Relaxed structures: B2PN

The amount of Si in B2PN was varied, by putting it in place of one B atom in cells of 32, 16 and 8 atoms. In each cell the atoms and the lattice relaxed.

B2PN (P-4m2), relaxed in r2SCAN+D3(BJ) (GPAW):
{"group": "P-4m2", "cell": {"a": 2.893, "c": 4.128}, "sites": [["B", "2g", 0, 0.5, 0.2078], ["N", "1a", 0, 0, 0], ["P", "1c", 0.5, 0.5, 0.5]]}

Si substituting for B in B2PN (P-4m2), 6.25% Si, spin-polarized, relaxed in r2SCAN (VASP):
{"group": "Fmm2", "cell": {"a": 11.794, "b": 11.796, "c": 8.269}, "sites": [["B", "4a", 0, 0, 0.4803], ["B", "8b", 0.25, 0.25, 0.4797], ["B", "8c", 0, 0.2435, 0.4797], ["B", "8d", 0.2473, 0, 0.4803], ["B", "16e", 0.1251, 0.1263, 0.273], ["B", "16e", 0.1298, 0.1275, 0.7677], ["N", "8c", 0, 0.1228, 0.3765], ["N", "8c", 0, 0.1384, 0.869], ["N", "16e", 0.2493, 0.1261, 0.3761], ["P", "8d", 0.1238, 0, 0.6264], ["P", "8d", 0.1334, 0, 0.1349], ["P", "16e", 0.1258, 0.2494, 0.1237], ["Si", "4a", 0, 0, 0.9645]]}

Si substituting for B in B2PN (P-4m2), 6.25% Si, spin-polarized, relaxed in PBE (VASP):
{"group": "Fmm2", "cell": {"a": 11.799, "b": 11.828, "c": 8.301}, "sites": [["B", "4a", 0, 0, 0.4796], ["B", "8b", 0.25, 0.25, 0.479], ["B", "8c", 0, 0.2429, 0.479], ["B", "8d", 0.2472, 0, 0.4799], ["B", "16e", 0.125, 0.1262, 0.2735], ["B", "16e", 0.1295, 0.1278, 0.7686], ["N", "8c", 0, 0.1223, 0.3765], ["N", "8c", 0, 0.1404, 0.8687], ["N", "16e", 0.2492, 0.1261, 0.3762], ["P", "8d", 0.1235, 0, 0.6272], ["P", "8d", 0.1334, 0, 0.1347], ["P", "16e", 0.1258, 0.2494, 0.1237], ["Si", "4a", 0, 0, 0.9623]]}

Si substituting for B in B2PN (P-4m2), 12.5% Si, relaxed in r2SCAN (VASP):
16
Lattice="-4.2333 0 4.2333 4.2402 0 4.2402 0.0034 4.1435 4.2367" pbc="T T T"
B -0.034 1.909 2.161
N -1.054 1.016 3.179
B 0.003 0.131 4.237
B -2.072 1.909 4.2
B 2.079 1.909 4.274
N 1.061 1.016 5.294
P -1.091 3.045 5.331
N -3.082 1.075 5.385
B 0.04 1.909 6.312
B 2.124 0.137 6.357
B -2.113 0.174 6.353
N -1.145 1.075 7.322
P -3.136 3.045 7.376
P 1.072 3.093 7.409
Si 0.007 0.324 8.473
P -1.058 3.093 9.538

Si substituting for B in B2PN (P-4m2), 12.5% Si, relaxed in PBE (VASP):
16
Lattice="-4.224 0 4.224 4.2628 0 4.2628 0.0194 4.1608 4.2434" pbc="T T T"
B -0.018 1.911 2.165
N -1.041 1.018 3.183
B 0.019 0.135 4.243
B -2.059 1.911 4.206
B 2.098 1.911 4.28
N 1.08 1.018 5.304
P -1.07 3.063 5.333
N -3.05 1.081 5.398
B 0.056 1.911 6.322
B 2.151 0.145 6.375
B -2.093 0.174 6.355
N -1.135 1.081 7.313
P -3.115 3.063 7.378
P 1.099 3.096 7.427
Si 0.039 0.353 8.487
P -1.021 3.096 9.547

Si substituting for B in B2PN (P-4m2), 25% Si, relaxed in r2SCAN (VASP):
8
Lattice="0.1164 0 4.3614 -4.3614 0 -0.1164 -2.2389 -4.1136 -2.2389" pbc="T T T"
N -5.338 -3.085 -1.093
B -4.361 -3.94 -0.116
B -2.181 -2.222 -0.058
N -3.385 -3.085 0.86
P -1.129 -1.124 1.129
Si -2.123 -3.765 2.123
B -4.303 -2.222 2.064
P -3.116 -1.124 3.116

Si substituting for B in B2PN (P-4m2), 25% Si, relaxed in PBE (VASP):
8
Lattice="0.1309 0 4.3709 -4.3709 0 -0.1309 -2.2509 -4.1318 -2.2509" pbc="T T T"
N -5.345 -3.095 -1.105
B -4.371 -3.948 -0.131
B -2.185 -2.238 -0.065
N -3.397 -3.095 0.843
P -1.132 -1.134 1.132
Si -2.12 -3.776 2.12
B -4.305 -2.238 2.055
P -3.108 -1.134 3.108

Si substituting for B in B2PN (P-4m2), 25% Si, relaxed in LDA (Quantum ESPRESSO):
8
Lattice="0.1461 0 4.3145 -4.3145 0 -0.1461 -2.2303 -4.0755 -2.2303" pbc="T T T"
N -5.277 -3.052 -1.108
B -4.315 -3.885 -0.146
B -2.157 -2.218 -0.073
N -3.352 -3.052 0.816
P -1.113 -1.121 1.113
B -4.241 -2.218 2.011
Si -2.084 -3.71 2.084
P -3.056 -1.121 3.056

Si substituting for B in B2PN (P-4m2), 25% Si, relaxed in r2SCAN+D3(BJ) (GPAW):
8
Lattice="0.1256 0 4.3505 -4.3505 0 -0.1256 -2.2381 -4.0999 -2.2381" pbc="T T T"
N -5.322 -3.074 -1.097
B -4.351 -3.922 -0.126
B -2.175 -2.218 -0.063
N -3.379 -3.074 0.846
P -1.125 -1.123 1.125
B -4.288 -2.218 2.05
Si -2.112 -3.748 2.112
P -3.1 -1.123 3.1
